Relaxed structures: MoNbS2Se2

The amount of Cl in MoNbS2Se2 was varied, by putting it in place of one Se atom in cells of 24 and 12 atoms. In each cell the atoms and the lattice relaxed.

Cl substituting for Se in MoNbS2Se2 (P-6m2), 12.5% Cl, relaxed in PBE+D3(BJ) (VASP):
{"group": "P3m1", "cell": {"a": 6.555, "c": 12.131}, "sites": [["Cl", "1a", 0, 0, 0.3692], ["Mo", "1b", "1/3", "2/3", 0.5], ["Mo", "3d", 0.3332, 0.1666, 0.4985], ["Nb", "1a", 0, 0, 0.0005], ["Nb", "3d", 0.5001, 0.0002, 0.0001], ["S", "1b", "1/3", "2/3", 0.1295], ["S", "1b", "1/3", "2/3", 0.8705], ["S", "3d", 0.3331, 0.1666, 0.8709], ["S", "3d", 0.3336, 0.1668, 0.1299], ["Se", "1a", 0, 0, 0.6379], ["Se", "3d", 0.001, 0.5005, 0.3603], ["Se", "3d", 0.5017, 0.0034, 0.6378]]}

Cl substituting for Se in MoNbS2Se2 (P-6m2), 25% Cl, relaxed in PBE+D3(BJ) (VASP):
12
Lattice="3.2738 0 0 -1.6369 2.8352 0 0 0 24.3821" pbc="T T T"
Nb 1.637 0.945 0.029
S 0 1.89 1.604
Cl 1.637 0.945 4.423
Mo 0 1.89 6.124
Se 1.637 0.945 7.786
S 0 1.89 10.576
Nb 1.637 0.945 12.154
S 0 1.89 13.722
Se 1.637 0.945 16.606
Mo 0 1.89 18.282
Se 1.637 0.945 19.957
S 0 1.89 22.839
